Relaxed structures: ZrMoN2

In ZrMoN2, every Mo atom was replaced by Ti, Cr or W. Each began in the structure of ZrMoN2, and the atoms and the lattice relaxed within its symmetry.

ZrTiN2 (P-3m1), relaxed in PBEsol (VASP):
{"group": "P-3m1", "cell": {"a": 3.05, "c": 5.426}, "sites": [["N", "2d", "1/3", "2/3", 0.7279], ["Ti", "1b", 0, 0, 0.5], ["Zr", "1a", 0, 0, 0]]}

ZrTiN2 (P-3m1), held on the lattice of ZrMoN2, relaxed in PBEsol (VASP):
{"group": "P-3m1", "cell": {"a": 2.937, "c": 5.811}, "sites": [["N", "2d", "1/3", "2/3", 0.7214], ["Ti", "1b", 0, 0, 0.5], ["Zr", "1a", 0, 0, 0]]}
